Relaxed structures: Pt16BiSb

In Pt16BiSb, every Sb atom was replaced by P, As or Zr. Each began in the structure of Pt16BiSb, and the atoms and the lattice relaxed within its symmetry.

Pt16BiSb (C2/m), relaxed in SOGGA11 (VASP):
{"group": "C2/m", "cell": {"a": 9.352, "b": 8.475, "c": 7.991, "beta": 115.24}, "sites": [["Bi", "2a", 0, 0, 0], ["Pt", "4g", 0, 0.336, 0], ["Pt", "4h", 0, 0.3354, 0.5], ["Pt", "4i", 0.1634, 0.5, 0.831], ["Pt", "4i", 0.1656, 0.5, 0.3334], ["Pt", "8j", 0.166, 0.1677, 0.3373], ["Pt", "8j", 0.1716, 0.1702, 0.8318], ["Sb", "2c", 0, 0, 0.5]]}

Pt16BiSb (C2/m), relaxed in HSEsol (our DFT code):
{"group": "C2/m", "cell": {"a": 9.274, "b": 8.402, "c": 7.9, "beta": 115.22}, "sites": [["Bi", "2a", 0, 0, 0], ["Pt", "4g", 0, 0.3353, 0], ["Pt", "4h", 0, 0.3349, 0.5], ["Pt", "4i", 0.165, 0.5, 0.8309], ["Pt", "4i", 0.165, 0.5, 0.334], ["Pt", "8j", 0.1635, 0.1665, 0.3373], ["Pt", "8j", 0.1718, 0.1689, 0.8307], ["Sb", "2c", 0, 0, 0.5]]}

Pt16BiSb (C2/m), relaxed in HSE06 (our DFT code):
{"group": "C2/m", "cell": {"a": 9.351, "b": 8.472, "c": 7.958, "beta": 115.18}, "sites": [["Bi", "2a", 0, 0, 0], ["Pt", "4g", 0, 0.3353, 0], ["Pt", "4h", 0, 0.335, 0.5], ["Pt", "4i", 0.1648, 0.5, 0.3341], ["Pt", "4i", 0.1652, 0.5, 0.8308], ["Pt", "8j", 0.163, 0.1664, 0.3375], ["Pt", "8j", 0.1723, 0.1691, 0.8305], ["Sb", "2c", 0, 0, 0.5]]}

Pt16BiP (C2/m), unstable to distortion according to a learned potential, relaxed in HSE06 (our DFT code):
{"group": "C2/m", "cell": {"a": 9.006, "b": 9.623, "c": 6.995, "beta": 111.26}, "sites": [["Bi", "2a", 0, 0, 0], ["P", "2c", 0, 0, 0.5], ["Pt", "4g", 0, 0.3246, 0], ["Pt", "4h", 0, 0.3476, 0.5], ["Pt", "4i", 0.1557, 0.5, 0.3121], ["Pt", "4i", 0.1723, 0.5, 0.8421], ["Pt", "8j", 0.1496, 0.1502, 0.3668], ["Pt", "8j", 0.1773, 0.1813, 0.8181]]}

Pt16BiAs (C2/m), relaxed in r2SCAN (our DFT code):
{"group": "C2/m", "cell": {"a": 9.35, "b": 8.484, "c": 7.929, "beta": 114.96}, "sites": [["As", "2c", 0, 0, 0.5], ["Bi", "2a", 0, 0, 0], ["Pt", "4g", 0, 0.3352, 0], ["Pt", "4h", 0, 0.3348, 0.5], ["Pt", "4i", 0.165, 0.5, 0.3342], ["Pt", "4i", 0.1654, 0.5, 0.8307], ["Pt", "8j", 0.1631, 0.1663, 0.3398], ["Pt", "8j", 0.172, 0.1693, 0.8288]]}

Pt16BiAs (C2/m), relaxed in HSE06 (our DFT code):
{"group": "C2/m", "cell": {"a": 9.331, "b": 8.464, "c": 7.866, "beta": 114.9}, "sites": [["As", "2c", 0, 0, 0.5], ["Bi", "2a", 0, 0, 0], ["Pt", "4g", 0, 0.3346, 0], ["Pt", "4h", 0, 0.3351, 0.5], ["Pt", "4i", 0.1629, 0.5, 0.3343], ["Pt", "4i", 0.1677, 0.5, 0.8308], ["Pt", "8j", 0.1605, 0.1652, 0.3401], ["Pt", "8j", 0.1726, 0.1682, 0.8277]]}

Pt16ZrBi (C2/m), relaxed in SOGGA11 (VASP):
{"group": "C2/m", "cell": {"a": 9.353, "b": 8.461, "c": 7.974, "beta": 115.28}, "sites": [["Bi", "2a", 0, 0, 0], ["Pt", "4g", 0, 0.3366, 0], ["Pt", "4h", 0, 0.3326, 0.5], ["Pt", "4i", 0.1636, 0.5, 0.8307], ["Pt", "4i", 0.1674, 0.5, 0.3345], ["Pt", "8j", 0.1669, 0.1675, 0.3377], ["Pt", "8j", 0.1686, 0.1683, 0.8302], ["Zr", "2c", 0, 0, 0.5]]}

Pt16ZrBi (C2/m), relaxed in r2SCAN (our DFT code):
{"group": "C2/m", "cell": {"a": 9.381, "b": 8.485, "c": 7.997, "beta": 115.28}, "sites": [["Bi", "2a", 0, 0, 0], ["Pt", "4g", 0, 0.3365, 0], ["Pt", "4h", 0, 0.3323, 0.5], ["Pt", "4i", 0.1636, 0.5, 0.8306], ["Pt", "4i", 0.1678, 0.5, 0.3348], ["Pt", "8j", 0.1663, 0.167, 0.3381], ["Pt", "8j", 0.1686, 0.1682, 0.8296], ["Zr", "2c", 0, 0, 0.5]]}

Pt16ZrBi (C2/m), relaxed in HSEsol (our DFT code):
{"group": "C2/m", "cell": {"a": 9.278, "b": 8.399, "c": 7.883, "beta": 115.2}, "sites": [["Bi", "2a", 0, 0, 0], ["Pt", "4g", 0, 0.3361, 0], ["Pt", "4h", 0, 0.3324, 0.5], ["Pt", "4i", 0.1643, 0.5, 0.831], ["Pt", "4i", 0.1676, 0.5, 0.3349], ["Pt", "8j", 0.1661, 0.1669, 0.3368], ["Pt", "8j", 0.1678, 0.1674, 0.8301], ["Zr", "2c", 0, 0, 0.5]]}

Pt16ZrBi (C2/m), relaxed in HSE06 (our DFT code):
{"group": "C2/m", "cell": {"a": 9.352, "b": 8.466, "c": 7.944, "beta": 115.18}, "sites": [["Bi", "2a", 0, 0, 0], ["Pt", "4g", 0, 0.3362, 0], ["Pt", "4h", 0, 0.3323, 0.5], ["Pt", "4i", 0.1642, 0.5, 0.8309], ["Pt", "4i", 0.1677, 0.5, 0.335], ["Pt", "8j", 0.166, 0.1669, 0.3371], ["Pt", "8j", 0.1679, 0.1675, 0.8298], ["Zr", "2c", 0, 0, 0.5]]}
